Relaxed structures: Sc2CN

In Sc2CN, every Sc atom was replaced by Y or In. Each began in the structure of Sc2CN, and the atoms and the lattice relaxed within its symmetry.

In2CN (R-3m), held on the lattice of Sc2CN, relaxed in PBE:
{"group": "R-3m", "cell": {"a": 3.207, "c": 16.377}, "sites": [["C", "3b", 0, 0, 0.5], ["In", "6c", 0, 0, 0.251], ["N", "3a", 0, 0, 0]]}
